Relaxed structures: NbWSe3Te

In strained NbWSe3Te, one Se atom in 12 (site 3 of 3) was replaced by P, As or Sb. All runs used one cell of 24 atoms, in which the atoms and the lattice normal to the strained plane relaxed.

NbWSe3Te (P3m1), under -1% of biaxial strain in the (0001) plane, relaxed in rev-vdW-DF2 (VASP):
{"group": "P3m1", "cell": {"a": 3.401, "c": 13.188}, "sites": [["Nb", "1a", 0, 0, 0.7539], ["Se", "1a", 0, 0, 0.1158], ["Se", "1c", "2/3", "1/3", 0.6249], ["Se", "1c", "2/3", "1/3", 0.8827], ["Te", "1a", 0, 0, 0.3832], ["W", "1c", "2/3", "1/3", 0.2395]]}

P substituting for Se (site 3 of 3) in NbWSe3Te (P3m1), under -1% of biaxial strain in the (0001) plane, 1 in 12, relaxed in rev-vdW-DF2 (VASP):
{"group": "P3m1", "cell": {"a": 6.802, "c": 13.055}, "sites": [["Nb", "1c", "2/3", "1/3", 0.2467], ["Nb", "3d", 0.1685, 0.3369, 0.2455], ["P", "1c", "2/3", "1/3", 0.8709], ["Se", "1a", 0, 0, 0.1166], ["Se", "1a", 0, 0, 0.374], ["Se", "3d", 0.0001, 0.5, 0.3761], ["Se", "3d", 0.1667, 0.3333, 0.8871], ["Se", "3d", 0.501, 0.002, 0.1151], ["Te", "1c", "2/3", "1/3", 0.6154], ["Te", "3d", 0.1661, 0.3322, 0.6173], ["W", "1a", 0, 0, 0.7629], ["W", "3d", 0.5016, 0.0032, 0.7634]]}

As substituting for Se (site 3 of 3) in NbWSe3Te (P3m1), under -1% of biaxial strain in the (0001) plane, 1 in 12, relaxed in rev-vdW-DF2 (VASP):
{"group": "P3m1", "cell": {"a": 6.802, "c": 13.062}, "sites": [["As", "1c", "2/3", "1/3", 0.8857], ["Nb", "1c", "2/3", "1/3", 0.2465], ["Nb", "3d", 0.1677, 0.3353, 0.2451], ["Se", "1a", 0, 0, 0.1158], ["Se", "1a", 0, 0, 0.3742], ["Se", "3d", 0.0004, 0.5002, 0.3755], ["Se", "3d", 0.1668, 0.3336, 0.8858], ["Se", "3d", 0.501, 0.002, 0.115], ["Te", "1c", "2/3", "1/3", 0.6167], ["Te", "3d", 0.1663, 0.3325, 0.6162], ["W", "1a", 0, 0, 0.7617], ["W", "3d", 0.5006, 0.0011, 0.7621]]}

Sb substituting for Se (site 3 of 3) in NbWSe3Te (P3m1), under -1% of biaxial strain in the (0001) plane, 1 in 12, relaxed in rev-vdW-DF2 (VASP):
{"group": "P3m1", "cell": {"a": 6.802, "c": 13.151}, "sites": [["Nb", "1c", "2/3", "1/3", 0.2481], ["Nb", "3d", 0.1652, 0.3305, 0.2461], ["Sb", "1c", "2/3", "1/3", 0.9068], ["Se", "1a", 0, 0, 0.1159], ["Se", "1a", 0, 0, 0.3763], ["Se", "3d", 0.0011, 0.5006, 0.3755], ["Se", "3d", 0.1664, 0.3328, 0.8819], ["Se", "3d", 0.5008, 0.0016, 0.1181], ["Te", "1c", "2/3", "1/3", 0.6152], ["Te", "3d", 0.1668, 0.3337, 0.6135], ["W", "1a", 0, 0, 0.7584], ["W", "3d", 0.5002, 0.0004, 0.758]]}
